Relaxed structures: K2CdSn

In K2CdSn, one Cd atom in 8 was replaced by Al, In or Sb. All runs used one cell of 32 atoms, in which the atoms and the lattice relaxed.

K2CdSn (Cmcm), relaxed in HISS:
{"group": "Cmcm", "cell": {"a": 11.027, "b": 8.623, "c": 6.518}, "sites": [["Cd", "4a", 0, 0, 0], ["K", "8g", 0.1719, 0.3584, 0.75], ["Sn", "4c", 0, 0.2598, 0.25]]}

Al substituting for Cd in K2CdSn (Cmcm), 1 in 8, spin-polarized, relaxed in r2SCAN:
{"group": "P2/m", "cell": {"a": 10.711, "b": 10.884, "c": 10.783, "beta": 107.85}, "sites": [["Al", "1b", 0, 0.5, 0], ["Cd", "1c", 0, 0, 0.5], ["Cd", "1d", 0.5, 0, 0], ["Cd", "1h", 0.5, 0.5, 0.5], ["Cd", "2m", 0.251, 0, 0.7505], ["Cd", "2n", 0.2392, 0.5, 0.2514], ["K", "4o", 0.0527, 0.3277, 0.6938], ["K", "4o", 0.1931, 0.1701, 0.054], ["K", "4o", 0.3041, 0.1713, 0.4465], ["K", "4o", 0.448, 0.3279, 0.801], ["Sn", "2m", 0.006, 0, 0.2445], ["Sn", "2m", 0.4913, 0, 0.2547], ["Sn", "2n", 0.2432, 0.5, 0.5092], ["Sn", "2n", 0.2442, 0.5, 0.9919]]}

Al substituting for Cd in K2CdSn (Cmcm), 1 in 8, spin-polarized, relaxed in PBEsol:
{"group": "P2/m", "cell": {"a": 10.593, "b": 10.758, "c": 10.655, "beta": 107.98}, "sites": [["Al", "1b", 0, 0.5, 0], ["Cd", "1c", 0, 0, 0.5], ["Cd", "1d", 0.5, 0, 0], ["Cd", "1h", 0.5, 0.5, 0.5], ["Cd", "2m", 0.2509, 0, 0.7505], ["Cd", "2n", 0.2391, 0.5, 0.251], ["K", "4o", 0.0527, 0.3256, 0.694], ["K", "4o", 0.1939, 0.1705, 0.0532], ["K", "4o", 0.3035, 0.1718, 0.4469], ["K", "4o", 0.4483, 0.326, 0.801], ["Sn", "2m", 0.0076, 0, 0.2429], ["Sn", "2m", 0.49, 0, 0.2564], ["Sn", "2n", 0.242, 0.5, 0.5103], ["Sn", "2n", 0.2462, 0.5, 0.9902]]}

Al substituting for Cd in K2CdSn (Cmcm), 1 in 8, spin-polarized, relaxed in r2SCAN+D3(BJ):
{"group": "P2/m", "cell": {"a": 10.611, "b": 10.752, "c": 10.684, "beta": 107.95}, "sites": [["Al", "1b", 0, 0.5, 0], ["Cd", "1c", 0, 0, 0.5], ["Cd", "1d", 0.5, 0, 0], ["Cd", "1h", 0.5, 0.5, 0.5], ["Cd", "2m", 0.2509, 0, 0.7505], ["Cd", "2n", 0.2394, 0.5, 0.2514], ["K", "4o", 0.0531, 0.327, 0.6933], ["K", "4o", 0.1928, 0.1704, 0.0544], ["K", "4o", 0.3047, 0.1716, 0.4464], ["K", "4o", 0.4475, 0.3276, 0.8021], ["Sn", "2m", 0.0074, 0, 0.2434], ["Sn", "2m", 0.4902, 0, 0.2559], ["Sn", "2n", 0.2422, 0.5, 0.5104], ["Sn", "2n", 0.2455, 0.5, 0.9907]]}

In substituting for Cd in K2CdSn (Cmcm), 1 in 8, relaxed in r2SCAN:
{"group": "P2/m", "cell": {"a": 10.757, "b": 10.898, "c": 10.796, "beta": 107.58}, "sites": [["Cd", "1c", 0, 0, 0.5], ["Cd", "1d", 0.5, 0, 0], ["Cd", "1h", 0.5, 0.5, 0.5], ["Cd", "2m", 0.2507, 0, 0.7503], ["Cd", "2n", 0.2498, 0.5, 0.2541], ["In", "1b", 0, 0.5, 0], ["K", "4o", 0.0524, 0.329, 0.6941], ["K", "4o", 0.1951, 0.1705, 0.0545], ["K", "4o", 0.3041, 0.172, 0.4459], ["K", "4o", 0.4459, 0.3276, 0.7996], ["Sn", "2m", 0.0053, 0, 0.2444], ["Sn", "2m", 0.4928, 0, 0.255], ["Sn", "2n", 0.2434, 0.5, 0.5087], ["Sn", "2n", 0.257, 0.5, 0.9947]]}

In substituting for Cd in K2CdSn (Cmcm), 1 in 8, relaxed in PBEsol:
{"group": "P2/m", "cell": {"a": 10.638, "b": 10.768, "c": 10.67, "beta": 107.72}, "sites": [["Cd", "1c", 0, 0, 0.5], ["Cd", "1d", 0.5, 0, 0], ["Cd", "1h", 0.5, 0.5, 0.5], ["Cd", "2m", 0.2506, 0, 0.7502], ["Cd", "2n", 0.2501, 0.5, 0.2541], ["In", "1b", 0, 0.5, 0], ["K", "4o", 0.0525, 0.3265, 0.6942], ["K", "4o", 0.1959, 0.1706, 0.0535], ["K", "4o", 0.3034, 0.1722, 0.4463], ["K", "4o", 0.4462, 0.3254, 0.7996], ["Sn", "2m", 0.0069, 0, 0.2428], ["Sn", "2m", 0.4915, 0, 0.2567], ["Sn", "2n", 0.2422, 0.5, 0.5099], ["Sn", "2n", 0.2585, 0.5, 0.9933]]}

In substituting for Cd in K2CdSn (Cmcm), 1 in 8, relaxed in r2SCAN+D3(BJ):
{"group": "P2/m", "cell": {"a": 10.658, "b": 10.764, "c": 10.695, "beta": 107.69}, "sites": [["Cd", "1c", 0, 0, 0.5], ["Cd", "1d", 0.5, 0, 0], ["Cd", "1h", 0.5, 0.5, 0.5], ["Cd", "2m", 0.2506, 0, 0.7503], ["Cd", "2n", 0.2499, 0.5, 0.2542], ["In", "1b", 0, 0.5, 0], ["K", "4o", 0.0528, 0.3282, 0.6938], ["K", "4o", 0.1949, 0.1705, 0.0548], ["K", "4o", 0.3045, 0.1719, 0.4458], ["K", "4o", 0.4455, 0.327, 0.8004], ["Sn", "2m", 0.0066, 0, 0.2431], ["Sn", "2m", 0.4916, 0, 0.2563], ["Sn", "2n", 0.2423, 0.5, 0.5099], ["Sn", "2n", 0.258, 0.5, 0.9935]]}

In substituting for Cd in K2CdSn (Cmcm), 1 in 8, relaxed in HSE06:
{"group": "P2/m", "cell": {"a": 10.779, "b": 11.002, "c": 10.827, "beta": 106.31}, "sites": [["Cd", "1c", 0, 0, 0.5], ["Cd", "1d", 0.5, 0, 0], ["Cd", "1h", 0.5, 0.5, 0.5], ["Cd", "2m", 0.2507, 0, 0.7502], ["Cd", "2n", 0.2485, 0.5, 0.2534], ["In", "1b", 0, 0.5, 0], ["K", "4o", 0.0518, 0.3284, 0.6942], ["K", "4o", 0.1952, 0.1713, 0.054], ["K", "4o", 0.3038, 0.1729, 0.4458], ["K", "4o", 0.4462, 0.327, 0.7985], ["Sn", "2m", 0.006, 0, 0.244], ["Sn", "2m", 0.4922, 0, 0.2555], ["Sn", "2n", 0.2428, 0.5, 0.5089], ["Sn", "2n", 0.2568, 0.5, 0.9938]]}

Sb substituting for Cd in K2CdSn (Cmcm), 1 in 8, relaxed in r2SCAN:
{"group": "P2/m", "cell": {"a": 10.741, "b": 10.83, "c": 10.758, "beta": 105.64}, "sites": [["Cd", "1c", 0, 0, 0.5], ["Cd", "1d", 0.5, 0, 0], ["Cd", "1h", 0.5, 0.5, 0.5], ["Cd", "2m", 0.253, 0, 0.7513], ["Cd", "2n", 0.2474, 0.5, 0.2408], ["K", "4o", 0.0524, 0.3346, 0.7022], ["K", "4o", 0.1922, 0.1776, 0.0534], ["K", "4o", 0.3007, 0.1713, 0.4451], ["K", "4o", 0.4455, 0.3266, 0.7906], ["Sb", "1b", 0, 0.5, 0], ["Sn", "2m", 0.0025, 0, 0.243], ["Sn", "2m", 0.4903, 0, 0.2554], ["Sn", "2n", 0.2412, 0.5, 0.4974], ["Sn", "2n", 0.2813, 0.5, 0.9912]]}

Sb substituting for Cd in K2CdSn (Cmcm), 1 in 8, relaxed in PBEsol:
{"group": "P2/m", "cell": {"a": 10.603, "b": 10.719, "c": 10.635, "beta": 105.67}, "sites": [["Cd", "1c", 0, 0, 0.5], ["Cd", "1d", 0.5, 0, 0], ["Cd", "1h", 0.5, 0.5, 0.5], ["Cd", "2m", 0.2529, 0, 0.7512], ["Cd", "2n", 0.2463, 0.5, 0.2397], ["K", "4o", 0.0528, 0.3331, 0.7024], ["K", "4o", 0.1933, 0.1784, 0.0526], ["K", "4o", 0.3002, 0.1727, 0.445], ["K", "4o", 0.4462, 0.3256, 0.7901], ["Sb", "1b", 0, 0.5, 0], ["Sn", "2m", 0.0044, 0, 0.2416], ["Sn", "2m", 0.4887, 0, 0.2568], ["Sn", "2n", 0.2391, 0.5, 0.4978], ["Sn", "2n", 0.2849, 0.5, 0.9898]]}

Sb substituting for Cd in K2CdSn (Cmcm), 1 in 8, relaxed in r2SCAN+D3(BJ):
{"group": "P2/m", "cell": {"a": 10.637, "b": 10.699, "c": 10.664, "beta": 105.84}, "sites": [["Cd", "1c", 0, 0, 0.5], ["Cd", "1d", 0.5, 0, 0], ["Cd", "1h", 0.5, 0.5, 0.5], ["Cd", "2m", 0.2531, 0, 0.7513], ["Cd", "2n", 0.2474, 0.5, 0.2411], ["K", "4o", 0.0533, 0.3343, 0.702], ["K", "4o", 0.192, 0.178, 0.0537], ["K", "4o", 0.3008, 0.1714, 0.445], ["K", "4o", 0.4449, 0.326, 0.79], ["Sb", "1b", 0, 0.5, 0], ["Sn", "2m", 0.0037, 0, 0.2418], ["Sn", "2m", 0.4888, 0, 0.2564], ["Sn", "2n", 0.2398, 0.5, 0.4987], ["Sn", "2n", 0.2838, 0.5, 0.9908]]}

Sb substituting for Cd in K2CdSn (Cmcm), 1 in 8, relaxed in HSE06:
{"group": "P2/m", "cell": {"a": 10.755, "b": 10.973, "c": 10.797, "beta": 105.44}, "sites": [["Cd", "1c", 0, 0, 0.5], ["Cd", "1d", 0.5, 0, 0], ["Cd", "1h", 0.5, 0.5, 0.5], ["Cd", "2m", 0.2526, 0, 0.7508], ["Cd", "2n", 0.2488, 0.5, 0.2446], ["K", "4o", 0.0502, 0.3331, 0.701], ["K", "4o", 0.1924, 0.1757, 0.0539], ["K", "4o", 0.3015, 0.1719, 0.4452], ["K", "4o", 0.4447, 0.3246, 0.7905], ["Sb", "1b", 0, 0.5, 0], ["Sn", "2m", 0.0039, 0, 0.2428], ["Sn", "2m", 0.4896, 0, 0.2557], ["Sn", "2n", 0.241, 0.5, 0.5012], ["Sn", "2n", 0.2753, 0.5, 0.9921]]}
